Monoclinic Sr2Bi2O2Te3 from first principles

The starting structure is a calculated one, made by putting other elements into a structure from the Materials Project or the Crystallography Open Database and relaxing it with the learned potential PET-OMat.

How was it computed?
HSE06: hybrid DFT (VASP), gave the structure
r2SCAN: meta-GGA DFT (VASP), relaxed for itself
MACE-MPA-0+D3(BJ): machine-learned potential, relaxed for itself

Computing times, on virtual CPUs of a shared AMD EPYC server
Method | k-points | One run
HSE06 (VASP) | 3×3×3 | 9.8 min on 16 CPUs
r2SCAN (VASP) | 6×6×6 | 4.1 min on 8 CPUs
LAK (VASP) | 6×6×6 | 14 min on 2 CPUs
TASK (VASP) | 6×6×6 | 9.6 min on 2 CPUs
ωB97X (VASP) | 3×3×3 | 6.2 min on 16 CPUs
MACE-MPA-0+D3(BJ) | n/a | under 1 s on 1 CPU
One run is the wall time to compute the 9-atom cell from scratch, at fixed geometry with those k-points, plus any analysis of its bands, orbitals and charges, which differs between methods. Semilocal runs correct the energies, forces and stresses of HSE06 (VASP) for a coarse k-mesh, and a single run's time leaves them out.

Spin-orbit coupling is left out of the properties listed below, though the crystal holds Bi and Te. The HSE06 k-mesh is coarse, which can put its gap about 0.1 eV off.

Where are the atoms?
The crystal is monoclinic (C2/m). Its primitive cell in POSCAR format:
Sr2Bi2O2Te3
1.0
0 -4.284 0
-7.229 2.142 0.0279
-2.124 2.142 -8.2814
O Sr Te Bi
2 2 3 2
Direct
0.6882 0.0195 0.3568
0.3118 0.9805 0.6432
0.8773 0.1639 0.5907
0.1227 0.8361 0.4093
0 0 0
0.6318 0.5416 0.722
0.3682 0.4584 0.278
0.6888 0.2366 0.1411
0.3112 0.7634 0.8589

What is known of its stability?
At 0 K, MACE-MPA-0+D3(BJ) finds no imaginary vibration in a supercell of 18 atoms.

What does the calculation predict?
Property | HSE06 | r2SCAN | MACE-MPA-0+D3(BJ)
Band gap (eV) | 1.35 | 1.15 | n/a
Formation energy (eV/atom) | −1.442 | −1.539 | −1.481
Volume per atom (Å³) | 28.52 | 28.66 | 27.51
Bulk modulus (GPa) | n/a | n/a | 35

In HSE06 the gap is indirect. ωB97X typically makes a semiconductor's gap 4.2 eV too wide. The hybrid ωB97X in the program VASP disagrees on the band gap, giving 5.60 eV. PBEsol in the program VASP disagrees on the band gap, giving 0.80 eV.